Tetragonal Ca10MgCd from first principles

This crystal was derived from Ca5Mg (P4/mmm) by replacing 50% of the Mg by Cd in an ordered pattern.

Method
Our DFT code relaxed the cell in r2SCAN, with our DFT code's soft PAW datasets, plane waves to 500 eV, Gaussian smearing of 0.1 eV. A copy was also relaxed with the hybrid HSE06 (our DFT code), PBEsol (our DFT code) and the machine-learned potential PET-OMat-S.

Computing times, on virtual CPUs of a shared AMD EPYC server
Method | k-points | One run
r2SCAN (our DFT code) | 5×5×5 | 93 s on 1 CPU
r2SCAN (VASP) | 5×5×5 | not given
PBEsol (our DFT code) | 5×5×5 | 51 s on 1 CPU
OFR2 (VASP) | 5×5×5 | not given
revTPSS (VASP) | 5×5×5 | not given
HSE06 (our DFT code) | 5×5×5 | 78 s on 12 CPUs
HSEsol (our DFT code) | 5×5×5 | 61 s on 8 CPUs
PET-OMat-S | n/a | under 1 s on 1 CPU
One run is the wall time to compute the 12-atom cell from scratch, at fixed geometry with those k-points, plus any analysis of its bands, orbitals and charges, which differs between methods.

HSE06 tends to make a metal's bands too wide and its moments too large, so a GGA is often nearer to measurement. The density of states is a broadened average over interpolated bands, and can be 20% or more from the value at the Fermi level itself.

Structure
The crystal is tetragonal (I4/mmm). Its primitive cell in extended XYZ format, in Å:
12
Lattice="-3.9593 3.9593 0 -3.9593 -3.9593 0 3.9593 0 14.7732" pbc="T T T"
Cd -1.98 -1.98 7.387
Mg -1.98 1.98 7.387
Ca 0 0 0
Ca -3.959 0 0
Ca 0 0 5.522
Ca -3.959 0 5.522
Ca 0 0 9.251
Ca -3.959 0 9.251
Ca -1.98 -1.98 2.745
Ca -1.98 1.98 2.769
Ca -1.98 -1.98 12.028
Ca -1.98 1.98 12.004

Properties
Property | r2SCAN | HSE06 | PBEsol | PET-OMat-S
Formation energy (eV/atom) | −0.071 | −0.063 | −0.067 | −0.071
Volume per atom (Å³) | 38.60 | 39.26 | 36.59 | 38.05
Bulk modulus (GPa) | n/a | 19 | 21 | 19
Density of states within 0.4 eV of E_F (states/eV per atom) | 0.94 | 0.78 | 1.06 | n/a
Shear modulus (GPa) | n/a | n/a | 11 | 10
Debye temperature from elasticity (K) | n/a | n/a | 235 | 222

It has no band gap in r2SCAN. It has none in HSE06 or HSEsol either.

Stability
At 0 K, r2SCAN finds no imaginary vibration at the zone centre.